Crystal record: TaVCN (Cm)

This crystal was built from TaNbCN (Cm; itself made from NbN by substitution) by replacing Nb by V.

Structure relaxed by PBE in the program VASP. Relaxed separately: the machine-learned potential PET-MAD-S 1.6.

Computing times, on virtual CPUs of a shared server
Method | k-points | One run
PBE (VASP) | 13×13×13 | 3.1 min on 1 CPU
PET-MAD-S 1.6 | n/a | under 1 s on 1 CPU
One run is the wall time to compute the 4-atom cell from scratch, at fixed geometry with those k-points, plus any analysis of its bands, orbitals and charges, which differs between methods.

The density of states is a broadened average over interpolated bands, and can be 20% or more from the value at the Fermi level itself. The formation energy's elemental references include diamond-cubic C. The Fermi velocity is from interpolated bands, which at times puts it 10 to 20% too low.

Formation energy (eV/atom): PBE gives −0.670, PET-MAD-S 1.6 gives −0.890
Volume per atom (Å³): PBE gives 10.20, PET-MAD-S 1.6 gives 10.09
Bulk modulus (GPa): PET-MAD-S 1.6 gives 271
Density of states at E_F (states/eV per atom): PBE gives 0.67
Mean Fermi velocity (10⁵ m/s): PBE gives 2.4

It has no band gap in PBE, and the states at the Fermi level are mainly V d and Ta d.

At 0 K, PET-MAD-S 1.6 finds no imaginary vibration in a supercell of 64 atoms.

The crystal is monoclinic (Cm). Its primitive cell in extended XYZ format, in Å:
4
Lattice="0 -2.9197 0 -3.727 1.4599 0.0029 -0.3672 1.4599 -3.7498" pbc="T T T"
C -0.975 0 -3.127
N -2.581 -1.46 -1.244
V -2.483 1.46 -3.447
Ta -0.469 -1.46 -1.552